Relaxed structures: HNiOCl

In HNiOCl, one Ni atom in 9 was replaced by Pd, Sb or Au. All runs used one cell of 36 atoms, in which the atoms and the lattice relaxed.

HNiOCl (Cm), spin-polarized, relaxed in PBEsol:
{"group": "Cm", "cell": {"a": 5.623, "b": 3.247, "c": 5.823, "beta": 108.93}, "sites": [["Cl", "2a", 0.4123, 0, 0.2611], ["H", "2a", 0.046, 0.5, 0.6665], ["Ni", "2a", 0.4927, 0.5, 0.0043], ["O", "2a", 0.1059, 0.5, 0.8451]]}

Pd substituting for Ni in HNiOCl (Cm), 1 in 9, spin-polarized, relaxed in PBEsol:
36
Lattice="0.378 4.9115 -5.5785 -0.378 4.9115 5.5785 8.0858 0 4.7292" pbc="T T T"
H 4.557 4.911 -2.295
H 1.758 3.282 -2.015
H 1.758 6.541 -2.015
O 4.658 4.911 -1.316
O 1.852 3.283 -1.036
O 1.852 6.54 -1.036
Ni 2.874 4.911 -0.263
Ni 0.044 3.311 0.017
Ni 0.044 6.512 0.017
Cl 6.703 4.911 0.793
Cl 3.953 3.278 1.049
Cl 3.953 6.545 1.049
Cl 1.173 1.702 1.344
Cl 1.138 4.911 1.323
Cl 1.173 8.12 1.344
H 6.941 1.749 2.974
H 6.998 4.911 2.997
H 6.941 8.074 2.974
H 4.193 3.28 3.279
H 4.193 6.543 3.279
H 1.499 4.911 3.521
O 7.039 1.754 3.955
O 7.099 4.911 3.977
O 7.039 8.069 3.955
O 4.294 3.283 4.259
O 4.294 6.54 4.259
O 1.602 4.911 4.501
Ni 5.288 1.663 5.034
Ni 5.317 4.911 5.04
Ni 5.288 8.16 5.034
Ni 2.531 3.263 5.311
Ni 2.531 6.56 5.311
Pd -0.326 4.911 5.596
Cl 6.395 3.279 6.342
Cl 6.395 6.544 6.342
Cl 3.583 4.911 6.628

Sb substituting for Ni in HNiOCl (Cm), 1 in 9, spin-polarized, relaxed in PBEsol:
36
Lattice="0.4473 4.965 -5.5794 -0.4473 4.965 5.5794 8.1213 0 4.6329" pbc="T T T"
H 4.576 4.965 -2.291
H 1.826 3.369 -2.013
H 1.826 6.561 -2.013
O 4.695 4.965 -1.313
O 1.902 3.336 -1.035
O 1.902 6.594 -1.035
Ni 5.698 3.256 -0.559
Ni 5.698 6.674 -0.559
Ni 2.928 4.965 -0.255
Ni 0.046 3.393 0.033
Ni 0.046 6.537 0.033
Cl 6.896 4.965 0.578
Cl 4.014 3.322 1.076
Cl 4.014 6.608 1.076
Cl 1.135 1.636 1.191
Cl 1.135 8.294 1.191
Cl 1.187 4.965 1.34
H 6.769 2.026 2.859
H 6.769 7.904 2.859
H 7.011 4.965 2.965
H 4.19 3.321 3.297
H 4.19 6.609 3.297
H 1.774 4.965 3.413
O 6.935 1.946 3.832
O 6.935 7.984 3.832
O 7.11 4.965 3.941
O 4.293 3.33 4.277
O 4.293 6.6 4.277
O 1.756 4.965 4.402
Ni 5.321 4.965 5.049
Ni 2.556 3.283 5.312
Ni 2.556 6.647 5.312
Cl 6.437 3.321 6.333
Cl 6.437 6.609 6.333
Cl 3.583 4.965 6.659
Sb 7.664 4.965 9.665

Au substituting for Ni in HNiOCl (Cm), 1 in 9, spin-polarized, relaxed in PBEsol:
36
Lattice="0.3501 4.9514 -5.5878 -0.4167 4.9719 5.6013 8.0947 -0.0484 4.7357" pbc="T T T"
H 4.5 4.92 -2.296
H 1.765 3.278 -1.996
H 1.719 6.578 -1.962
O 4.62 4.922 -1.319
O 1.838 3.298 -1.011
O 1.822 6.574 -0.985
Ni 2.855 4.918 -0.242
Ni 2.854 8.205 -0.184
Ni -0.012 3.368 0.016
Ni 0.035 6.57 0.089
Cl 6.72 4.94 0.66
Cl 3.948 3.273 1.056
Cl 3.954 6.546 1.064
Cl 1.099 1.676 1.256
Cl 1.117 4.903 1.348
Cl 1.222 8.037 1.514
H 6.77 2.011 2.925
H 6.927 8.013 2.946
H 6.979 4.953 3.038
H 4.136 3.318 3.332
H 4.127 6.587 3.306
H 1.533 4.877 3.506
O 6.891 1.966 3.898
O 7.011 8.013 3.93
O 7.066 4.957 4.016
O 4.24 3.323 4.31
O 4.236 6.589 4.285
O 1.629 4.891 4.488
Ni 5.269 1.694 5.029
Ni 5.235 8.216 5.032
Ni 5.27 4.953 5.075
Ni 2.474 6.618 5.334
Au -0.351 4.914 5.43
Cl 6.347 6.6 6.342
Cl 6.356 3.315 6.389
Cl 3.529 4.958 6.66
